Cubic Zn3SnS4 from first principles

Zn3SnS4 was built from Pb3SnS4 (Pmn21) by rearranging the Sn and Pb atoms into a pattern of space group Pm-3m, then replacing Pb by Zn.

Method
PBEsol: plane-wave DFT (VASP), gave the structure
PET-MAD-S 1.6: machine-learned potential, relaxed for itself
r2SCAN: meta-GGA DFT (GPAW), relaxed for itself

Computing times, on virtual CPUs of a shared Intel Xeon server
Method | k-points | One run
PBEsol (VASP) | 7×7×7 | not given
TASK (VASP) | 7×7×7 | not given
r2SCAN (GPAW) | 7×7×7 | 6.2 min on 8 CPUs
HSE06 (VASP) | 4×4×4 | not given
PET-MAD-S 1.6 | n/a | under 1 s on 1 CPU
One run is the wall time to compute the 8-atom cell from scratch, at fixed geometry with those k-points, plus any analysis of its bands, orbitals and charges, which differs between methods.

A machine-learned potential finds that this structure, once disturbed, distorts and gains at least 95 meV per atom. PBEsol: This metal's phonons change too much with the k-mesh or smearing to give. The formation energy's elemental references include the S8 molecule. The density of states is a broadened average over interpolated bands, and can be 20% or more from the value at the Fermi level itself.

Structure
The crystal is cubic (Pm-3m). Its primitive cell in extended XYZ format, in Å:
8
Lattice="0 5.2123 0 0 0 5.2123 5.2123 0 0" pbc="T T T"
S 0 1.168 2.56
S 0 3.774 5.166
S 2.606 3.774 2.56
S 2.606 1.168 5.166
Sn 0 3.774 2.56
Zn 0 1.168 5.166
Zn 2.606 1.168 2.56
Zn 2.606 3.774 5.166

Properties
Property | PBEsol | PET-MAD-S 1.6 | r2SCAN
Formation energy (eV/atom) | −0.456 | −0.556 | −0.538
Volume per atom (Å³) | 17.70 | 18.13 | 18.15
Bulk modulus (GPa) | 85 | 81 | n/a
Density of states at E_F (states/eV per atom) | 0.18 | n/a | 0.16
Shear modulus (GPa) | 40 | 39 | n/a
Debye temperature from elasticity (K) | 354 | 349 | n/a

It has no band gap in PBEsol.

Stability
At 0 K, PBEsol finds no imaginary vibration at the zone centre, though PET-MAD-S 1.6 finds it unstable, with imaginary vibration at the zone centre (down to 56i cm⁻¹).